Relaxed structures: ZrV2O6

In ZrV2O6, the V atoms lie in (010) planes, which were taken in a repeating sequence of three. The spins within a plane were started parallel, and those of the three planes either along one axis (parallel or up-up-down), or as a flat spiral that turns by 120° from each plane to the next. The other atoms began with no moment. Indices refer to the conventional cell of the ordered crystal (Cm). All orders share one cell of 27 atoms and one k-mesh, with the lattice and the atoms held as they relaxed with parallel spins. The moments' sizes were free. In “120° spiral” their directions were free too, and the other orders were computed with collinear spins.

ZrV2O6 (Cm), spins parallel, relaxed in PBEsol (VASP):
{"group": "Cm", "cell": {"a": 9.65, "b": 3.602, "c": 6.563, "beta": 118.72}, "sites": [["O", "2a", 0.0014, 0, 0.3265], ["O", "2a", 0.0534, 0, 0.7344], ["O", "2a", 0.164, 0.5, 0.1358], ["O", "2a", 0.2598, 0.5, 0.6447], ["O", "2a", 0.3208, 0, 0.4573], ["O", "2a", 0.3727, 0, 0.9375], ["V", "2a", 0.1958, 0, 0.6292], ["V", "2a", 0.3439, 0.5, 0.402], ["Zr", "2a", 0.4927, 0.5, 0.9911]]}

ZrV2O6 (Cm), spins parallel, relaxed in r2SCAN (VASP):
{"group": "Cm", "cell": {"a": 9.664, "b": 3.631, "c": 6.578, "beta": 118.17}, "sites": [["O", "2a", 0.0557, 0, 0.7332], ["O", "2a", 0.1616, 0.5, 0.1334], ["O", "2a", 0.2661, 0.5, 0.6507], ["O", "2a", 0.3123, 0, 0.4498], ["O", "2a", 0.3734, 0, 0.9376], ["O", "2a", 0.4968, 0.5, 0.3239], ["V", "2a", 0.1997, 0, 0.6357], ["V", "2a", 0.3431, 0.5, 0.3996], ["Zr", "2a", 0.4956, 0.5, 0.9947]]}

ZrV2O6 (Cm), spins parallel, relaxed in AM05 (SIESTA):
{"group": "Cm", "cell": {"a": 9.667, "b": 3.608, "c": 6.575, "beta": 118.69}, "sites": [["O", "2a", 0.0015, 0, 0.3266], ["O", "2a", 0.0537, 0, 0.7353], ["O", "2a", 0.1647, 0.5, 0.1366], ["O", "2a", 0.2588, 0.5, 0.644], ["O", "2a", 0.3216, 0, 0.4581], ["O", "2a", 0.3726, 0, 0.9366], ["V", "2a", 0.1952, 0, 0.6287], ["V", "2a", 0.3438, 0.5, 0.4019], ["Zr", "2a", 0.4924, 0.5, 0.9906]]}
